Relaxed structures: MnWF6

In MnWF6, every Mn atom was replaced by Ni or Zn. Each began in the structure of MnWF6, and the atoms and the lattice relaxed within its symmetry.

ZnWF6 (R-3), relaxed in PBE (Quantum ESPRESSO) (doubtful):
{"group": "R-3", "cell": {"a": 5.28, "c": 14.211}, "sites": [["F", "18f", 0.0092, 0.6214, 0.2488], ["W", "3b", 0, 0, 0.5], ["Zn", "3a", 0, 0, 0]]}

ZnWF6 (R-3), held on the lattice of MnWF6, relaxed in PBE (Quantum ESPRESSO):
{"group": "R-3", "cell": {"a": 5.654, "c": 14.313}, "sites": [["F", "18f", 0.0054, 0.5238, 0.2484], ["W", "3b", 0, 0, 0.5], ["Zn", "3a", 0, 0, 0]]}
